Relaxed structures from a DFT study of Pd on Zr's site in ZrO2 (P42/nmc)

They can include metastable forms and reference structures, such as a clean host or a free molecule. Learned potentials proposed many of the starting structures, and made any amorphous part.

A periodic cell (O40PdZr19, charge +5, net moment 1 μB), relaxed in DD-RSH-CAM:
60
Lattice="3.6008 7.2017 -5.2272 3.6008 7.2017 5.2272 7.2017 -3.6008 -5.2272" pbc="T T T"
O 9.824 2.716 -8.092
O 9.989 6.12 -7.963
O 7.956 4.554 -7.654
Zr 6.15 4.478 -6.599
Zr 9.633 4.535 -6.552
O 5.864 6.285 -5.751
O 10.163 2.859 -5.453
O 13.469 10.016 -5.513
O 6.169 2.722 -5.369
O 10.004 6.206 -5.288
O 8.221 1.074 -5.066
O 8.035 4.527 -5.057
O 8.092 8.004 -5.039
O 11.945 7.981 -5.019
Zr 4.359 6.296 -4.084
Zr 8.103 -0.7 -4.004
Zr 8.053 9.784 -3.952
Zr 8.114 2.793 -3.888
Zr 8.291 6.275 -3.868
Zr 11.681 9.865 -3.946
Zr 4.649 2.902 -3.724
Zr 11.708 6.43 -3.649
O 6.315 6.639 -3.363
O 9.902 2.683 -2.861
O 6.203 9.581 -2.87
O 2.803 2.831 -2.799
O 9.873 9.872 -2.834
O 6.405 2.771 -2.749
O 9.951 6.39 -2.671
O 7.997 11.655 -2.499
O 4.617 0.829 -2.388
O 8.094 0.865 -2.439
O 4.638 4.647 -2.446
O 8.147 4.607 -2.408
O 11.742 8.148 -2.378
O 8.181 8.056 -2.343
O 4.451 7.665 -1.998
Pd 6.335 7.804 -1.887
Zr 2.748 0.909 -1.363
Zr 6.252 11.95 -1.376
Zr 6.342 0.764 -1.254
Zr 2.825 4.573 -1.319
Zr 9.996 8.25 -1.337
Zr 6.402 4.362 -1.235
Zr 9.911 4.722 -1.177
O 6.49 6.304 -0.663
O 6.392 2.545 -0.179
O 2.697 2.718 -0.236
O 9.738 6.591 -0.084
O 6.343 8.78 -0.146
O 4.592 4.433 0.18
O 8.078 4.506 0.249
O 7.784 11.584 0.16
O 0.639 1.044 0.444
O 5.221 8.335 0.527
O 7.508 8.377 0.477
Zr 4.475 6.157 1.3
Zr 8.106 6.256 1.359
O 6.263 6.317 2.188
O 4.481 8.237 2.967

A periodic cell (O40PdZr19, charge -2), relaxed in DD-RSH-CAM:
60
Lattice="3.6008 7.2017 -5.2272 3.6008 7.2017 5.2272 7.2017 -3.6008 -5.2272" pbc="T T T"
O 9.881 2.642 -8.138
O 8.147 4.6 -7.526
Zr 6.323 4.512 -6.5
Zr 9.846 4.506 -6.49
O 6.479 2.691 -5.593
O 9.818 2.712 -5.537
O 6.332 6.322 -5.491
O 9.9 6.314 -5.544
O 13.619 9.795 -5.538
O 8.096 8.11 -5.017
O 8.174 0.892 -4.902
O 4.704 4.449 -4.899
O 8.095 4.547 -4.89
O 11.6 8.11 -4.92
Zr 4.431 6.24 -4.007
Zr 11.726 6.295 -3.95
Zr 8.126 -0.934 -3.925
Zr 4.368 2.638 -3.903
Zr 8.057 2.71 -3.938
Zr 8.099 6.382 -3.883
Zr 8.084 9.848 -3.905
Zr 11.68 9.876 -3.904
O 6.296 -0.67 -2.959
O 9.91 6.116 -2.957
O 6.32 10.124 -2.951
O 6.257 2.716 -2.933
O 9.87 2.799 -2.941
O 6.223 6.318 -2.901
O 9.903 10.141 -2.948
O 2.612 2.683 -2.807
O 8.305 8.126 -2.54
O 4.31 8.319 -2.421
O 4.446 0.992 -2.334
O 8.099 1.022 -2.281
O 4.415 4.445 -2.315
O 8.036 4.484 -2.265
O 11.626 8.11 -2.323
O 8.1 11.842 -2.257
Zr 6.277 0.902 -1.368
Zr 6.204 4.418 -1.356
Zr 2.673 0.883 -1.299
Zr 9.875 4.445 -1.328
Zr 2.607 4.49 -1.257
Pd 5.555 7.339 -1.297
Zr 9.816 8.077 -1.27
Zr 6.275 11.579 -1.303
O 2.661 2.669 -0.265
O 6.291 2.717 -0.296
O 9.97 6.272 -0.346
O 6.535 6.073 -0.185
O 6.307 10.047 -0.07
O 0.908 0.865 0.272
O 4.434 4.508 0.309
O 4.518 8.034 0.3
O 8.32 8.112 0.34
O 8.366 4.425 0.364
Zr 8.119 6.292 1.273
Zr 4.492 6.242 1.419
O 6.334 6.327 2.352
O 4.508 8.016 2.912

A periodic cell (O40PdZr19, charge +1, atomic moments summing to 0.9 μB), relaxed in r2SCAN:
60
Lattice="3.6008 7.2017 -5.2272 3.6008 7.2017 5.2272 7.2017 -3.6008 -5.2272" pbc="T T T"
O 9.907 2.729 -8.112
O 8.067 4.458 -7.582
Zr 6.259 4.476 -6.621
Zr 9.837 4.495 -6.432
O 9.845 2.609 -5.482
O 6.35 2.766 -5.485
O 6.255 6.215 -5.521
O 9.826 6.373 -5.46
O 13.49 9.907 -5.488
O 4.348 4.415 -5.008
O 11.806 8.05 -4.974
O 8.012 0.873 -4.949
O 8.181 4.503 -4.949
O 8.017 8.11 -4.91
Zr 4.449 6.228 -3.98
Zr 8.14 9.952 -3.977
Zr 8.02 -0.93 -3.914
Zr 4.547 2.634 -3.922
Zr 8.093 2.687 -3.949
Zr 8.173 6.306 -3.914
Zr 11.701 6.268 -3.904
Zr 11.698 9.889 -3.91
O 2.724 2.724 -2.941
O 6.285 6.484 -2.939
O 6.305 9.713 -2.926
O 9.887 9.862 -2.889
O 6.261 -0.952 -2.834
O 6.325 2.705 -2.84
O 9.86 2.683 -2.84
O 9.93 6.338 -2.833
O 8.107 0.804 -2.367
O 4.556 4.562 -2.409
O 8.083 4.581 -2.369
O 11.729 8.132 -2.354
O 8.033 11.627 -2.408
O 4.473 0.889 -2.298
O 4.449 8.146 -2.259
O 8.144 8.055 -2.264
Pd 6.298 8.088 -1.677
Zr 2.732 4.5 -1.392
Zr 6.297 0.892 -1.333
Zr 6.315 4.528 -1.288
Zr 9.892 4.479 -1.331
Zr 6.275 11.631 -1.282
Zr 2.693 0.89 -1.222
Zr 9.959 8.078 -1.205
O 6.309 6.558 -0.405
O 6.292 9.625 -0.388
O 6.307 2.667 -0.262
O 2.74 2.765 -0.288
O 9.971 6.203 -0.233
O 7.986 4.526 0.249
O 4.649 4.564 0.22
O 0.977 0.868 0.319
O 4.146 8.102 0.401
O 8.448 8.072 0.4
Zr 4.432 6.34 1.314
Zr 8.093 6.305 1.323
O 6.265 6.259 2.281
O 4.515 8.092 2.931

A periodic cell (O40PdZr19, charge -1, atomic moments summing to 1 μB), relaxed in r2SCAN:
60
Lattice="3.6008 7.2017 -5.2272 3.6008 7.2017 5.2272 7.2017 -3.6008 -5.2272" pbc="T T T"
O 9.898 2.683 -8.136
O 8.094 4.496 -7.575
Zr 6.302 4.472 -6.57
Zr 9.861 4.511 -6.448
O 9.818 2.636 -5.529
O 6.353 2.72 -5.518
O 6.278 6.222 -5.472
O 9.818 6.375 -5.481
O 13.531 9.866 -5.517
O 4.416 4.42 -4.982
O 11.767 8.063 -4.982
O 8.056 0.864 -4.945
O 8.134 4.505 -4.922
O 8.013 8.107 -4.909
Zr 4.525 2.609 -3.95
Zr 4.461 6.213 -3.957
Zr 8.024 -0.937 -3.907
Zr 8.098 2.665 -3.944
Zr 8.152 6.306 -3.893
Zr 11.714 6.265 -3.94
Zr 8.124 9.923 -3.941
Zr 11.71 9.862 -3.928
O 2.713 2.756 -2.973
O 6.299 9.999 -2.987
O 6.244 -0.855 -2.872
O 6.303 2.669 -2.896
O 9.879 2.724 -2.895
O 9.931 6.276 -2.866
O 6.281 6.417 -2.889
O 9.916 9.934 -2.917
O 4.544 4.556 -2.363
O 11.703 8.112 -2.363
O 8.099 11.695 -2.359
O 4.448 0.935 -2.304
O 8.091 0.886 -2.345
O 8.065 4.562 -2.331
O 8.211 8.106 -2.294
O 4.381 8.215 -2.262
Pd 6.291 8.093 -1.716
Zr 6.282 0.92 -1.359
Zr 2.709 4.482 -1.363
Zr 9.891 4.437 -1.341
Zr 6.298 11.567 -1.308
Zr 2.686 0.852 -1.224
Zr 6.293 4.583 -1.239
Zr 9.939 8.04 -1.236
O 6.292 9.706 -0.383
O 2.699 2.71 -0.344
O 6.29 2.695 -0.28
O 9.994 6.193 -0.271
O 6.301 6.347 -0.202
O 4.516 4.515 0.249
O 0.977 0.848 0.339
O 8.093 4.475 0.263
O 8.406 8.042 0.377
O 4.181 8.086 0.398
Zr 4.504 6.318 1.306
Zr 8.049 6.277 1.301
O 6.289 6.291 2.381
O 4.53 8.089 2.932

A periodic cell (O40PdZr19, charge -3, atomic moments summing to 1 μB), relaxed in r2SCAN:
60
Lattice="3.6008 7.2017 -5.2272 3.6008 7.2017 5.2272 7.2017 -3.6008 -5.2272" pbc="T T T"
O 9.878 2.521 -8.142
O 8.194 4.52 -7.569
Zr 6.41 4.499 -6.491
Zr 10.031 4.534 -6.538
O 9.744 2.722 -5.574
O 9.757 6.324 -5.577
O 6.409 2.69 -5.505
O 6.346 6.327 -5.498
O 13.445 9.816 -5.495
O 4.593 4.483 -4.998
O 8.05 8.185 -5.012
O 8.103 0.864 -4.855
O 8.024 4.502 -4.899
O 11.241 8.163 -4.756
Zr 8.098 -1.037 -3.983
Zr 8.101 6.368 -3.989
Zr 4.487 2.732 -3.896
Zr 8.112 2.697 -3.887
Zr 4.528 6.293 -3.886
Zr 11.675 6.303 -3.9
Zr 11.716 9.936 -3.925
Zr 8.176 9.961 -3.938
O 6.32 6.078 -2.956
O 6.297 10.104 -3.005
O 6.358 -0.773 -2.917
O 2.701 2.634 -2.871
O 6.251 2.649 -2.92
O 9.977 2.696 -2.935
O 9.857 6.001 -2.949
O 9.944 9.984 -2.852
O 8.328 7.944 -2.548
O 4.411 8.052 -2.545
O 8.231 11.77 -2.391
O 4.503 0.91 -2.345
O 8.077 4.286 -2.255
O 4.469 4.448 -2.331
O 11.652 7.953 -2.267
O 8.132 1.092 -2.187
Zr 9.914 4.442 -1.369
Zr 6.437 11.733 -1.42
Zr 2.736 0.905 -1.335
Zr 6.311 0.99 -1.295
Zr 2.666 4.506 -1.266
Zr 6.292 4.637 -1.316
Zr 9.892 8.109 -1.255
Pd 6.953 8.846 -1.292
O 2.606 2.671 -0.3
O 6.18 2.843 -0.272
O 9.961 6.26 -0.325
O 6.314 6.221 -0.107
O 5.98 10.243 -0.113
O 0.872 0.807 0.166
O 4.324 4.548 0.27
O 8.21 4.505 0.29
O 4.296 8.111 0.292
O 8.256 8.105 0.343
Zr 8.121 6.3 1.317
Zr 4.637 6.362 1.284
O 6.383 6.317 2.406
O 4.556 8.036 2.851
